Relaxed structures: GaAl2NAs2

In GaAl2NAs2, every As atom was replaced by P or Sb. Each began in the structure of GaAl2NAs2, and the atoms and the lattice relaxed within its symmetry.

GaAl2NP2 (P3m1), relaxed in PBE (VASP):
{"group": "P3m1", "cell": {"a": 3.635, "c": 9.075}, "sites": [["Al", "1b", "1/3", "2/3", 0.3046], ["Al", "1c", "2/3", "1/3", 0.6675], ["Ga", "1a", 0, 0, 0.032], ["N", "1a", 0, 0, 0.2519], ["P", "1b", "1/3", "2/3", 0.5655], ["P", "1c", "2/3", "1/3", 0.9285]]}

GaAl2NP2 (P3m1), held on the lattice of GaAl2NAs2, relaxed in PBE (VASP):
{"group": "P3m1", "cell": {"a": 3.747, "c": 9.378}, "sites": [["Al", "1b", "1/3", "2/3", 0.3057], ["Al", "1c", "2/3", "1/3", 0.6672], ["Ga", "1a", 0, 0, 0.0312], ["N", "1a", 0, 0, 0.2487], ["P", "1b", "1/3", "2/3", 0.5677], ["P", "1c", "2/3", "1/3", 0.9296]]}
